Hexagonal SrNi9P5 from first principles

The starting structure is Materials Project mp-541294.

VASP relaxed the atoms and the lattice in PBE, with PBE PAW potentials (P, Ni_pv, Sr_sv), a 520 eV cutoff, Gaussian smearing of 0.1 eV and 5×5×3 k-points along the computed cell's own vectors. The spins are collinear and spin–orbit coupling is left out, so no moment has an orbital part. An atom's moment is the part within a sphere round it, so the atoms' moments needn't add up to the cell's.

Computing times, on virtual CPUs of a shared server
Method | k-points | Work | Runs | Total CPU time
PBE (VASP) | 5×5×3 | 1 cell of 30 atoms, relaxed | 3 | 2.9 h
A total includes any relaxation, mostly from another method's geometry, and further runs for band edges, spin states, other properties or references, whose cells and meshes can differ.

The PBE formation energy is against the pure elements, each relaxed by the same method, and has no fitted corrections. In a test on known compounds, such values lay typically 0.05 eV per atom from measured enthalpies, and over 0.18 in one case of ten. It doesn't show whether the crystal is stable against other compounds.

Property | Method and value
Net spin moment of the 30-atom cell | PBE gives 0.00 μB
Formation energy | PBE gives −0.665 eV/atom
Volume | PBE gives 13.15 Å³ per atom

In PBE the state given has no atom with a moment of 0.1 μB or more, and no gap or one of under 0.1 eV. Its spins started with sizes of 1.5 μB on Ni. The crystal was relaxed from a start with parallel spins. No antiparallel start was tried, and one might keep its moments. The relaxation kept the symmetry of the atoms and their starting spins. Any distortions of under 0.02 Å were then averaged out.

The crystal is hexagonal, P63/mmc (No. 194), with a = 6.500 Å, c = 10.782 Å. These and the sites are of the conventional cell, and the computed one has 30 atoms.

Element | Site | Position | Spin moment in PBE (μB)
P | 6h | 0.3481, 0.1740, 1/4 | 0.00
P | 4f | 1/3, 2/3, 0.0617 | 0.00
Ni | 12k | 0.5359, 0.0717, 0.1072 | 0.00
Ni | 6h | 0.2027, 0.4053, 1/4 | 0.00
Sr | 2a | 0, 0, 0 | 0.00